Relaxed structures: Nb5Al

Films of Nb5Al with (010) faces were cut to different thicknesses. Each has the bulk's composition, and bare surfaces. Indices refer to the conventional cell of the ordered crystal (Cmmm). On the cubic axes of the simpler crystal in which Al and Nb aren't told apart, (010) is of the type {110}. The in-plane lattice was held at the bulk's, and all atoms relaxed.

Nb5Al (Cmmm), relaxed in PBEsol:
{"group": "Cmmm", "cell": {"a": 4.479, "b": 13.584, "c": 3.393}, "sites": [["Al", "2c", 0, 0.5, 0.5], ["Nb", "2a", 0, 0, 0], ["Nb", "4i", 0, 0.3295, 0], ["Nb", "4j", 0, 0.1606, 0.5]]}

The (010) surface of Nb5Al (Cmmm), 6.8 Å film, relaxed in r2SCAN:
6
Lattice="4.5054 0.0006 0 -0.0005 3.4361 0 0 0 17.6295" pbc="T T F"
Nb 0 0 6.543
Nb 2.252 1.718 6.64
Nb 2.253 0 8.815
Al 0 1.718 8.815
Nb 2.252 1.718 10.989
Nb 0 0 11.086

The (010) surface of Nb5Al (Cmmm), 6.8 Å film, relaxed in PBEsol:
6
Lattice="4.4776 0.0006 0 -0.0005 3.393 0 0 0 17.6295" pbc="T T F"
Nb 0 0 6.568
Nb 2.239 1.697 6.645
Nb 2.239 0 8.815
Al 0 1.697 8.815
Nb 2.239 1.697 10.984
Nb 0 0 11.062

The (010) surface of Nb5Al (Cmmm), 13.6 Å film, relaxed in r2SCAN:
12
Lattice="4.5054 0.0006 0 -0.0005 3.4361 0 0 0 24.4153" pbc="T T F"
Nb 0 0 6.587
Nb 2.252 1.718 6.623
Nb 2.253 0 8.723
Al 0 1.718 8.794
Nb 2.252 1.718 10.973
Nb 0 0 11.105
Nb 2.253 0 13.311
Nb 0 1.718 13.442
Al 2.252 1.718 15.621
Nb 0 0 15.692
Nb 2.253 0 17.828
Nb 0 1.718 17.793

The (010) surface of Nb5Al (Cmmm), 13.6 Å film, relaxed in PBEsol:
12
Lattice="4.4776 0.0006 0 -0.0005 3.393 0 0 0 24.4153" pbc="T T F"
Nb 0 0 6.629
Nb 2.239 1.697 6.647
Nb 2.239 0 8.749
Al 0 1.697 8.823
Nb 2.239 1.697 10.987
Nb 0 0 11.119
Nb 2.239 0 13.296
Nb 0 1.697 13.428
Al 2.239 1.697 15.592
Nb 0 0 15.667
Nb 2.239 0 17.786
Nb 0 1.697 17.768

The (010) surface of Nb5Al (Cmmm), 20.4 Å film, relaxed in r2SCAN:
18
Lattice="4.5054 0.0006 0 -0.0005 3.4361 0 0 0 31.2012" pbc="T T F"
Nb 0 0 6.542
Nb 2.252 1.718 6.589
Nb 2.253 0 8.692
Al 0 1.718 8.757
Nb 2.252 1.718 10.932
Nb 0 0 11.078
Nb 2.253 0 13.276
Nb 0 1.718 13.401
Nb 0 0 15.601
Al 2.252 1.718 15.601
Nb 0 1.718 17.8
Nb 2.253 0 17.926
Nb 0 0 20.124
Nb 2.252 1.718 20.269
Al 0 1.718 22.444
Nb 2.253 0 22.509
Nb 2.252 1.718 24.612
Nb 0 0 24.659

The (010) surface of Nb5Al (Cmmm), 20.4 Å film, relaxed in PBEsol:
18
Lattice="4.4776 0.0006 0 -0.0005 3.393 0 0 0 31.2012" pbc="T T F"
Nb 0 0 6.616
Nb 2.239 1.697 6.639
Nb 2.239 0 8.745
Al 0 1.697 8.814
Nb 2.239 1.697 10.972
Nb 0 0 11.116
Nb 2.239 0 13.286
Nb 0 1.697 13.409
Nb 0 0 15.601
Al 2.239 1.697 15.601
Nb 0 1.697 17.792
Nb 2.239 0 17.915
Nb 0 0 20.085
Nb 2.239 1.697 20.229
Al 0 1.697 22.387
Nb 2.239 0 22.457
Nb 0 0 24.585
Nb 2.239 1.697 24.563
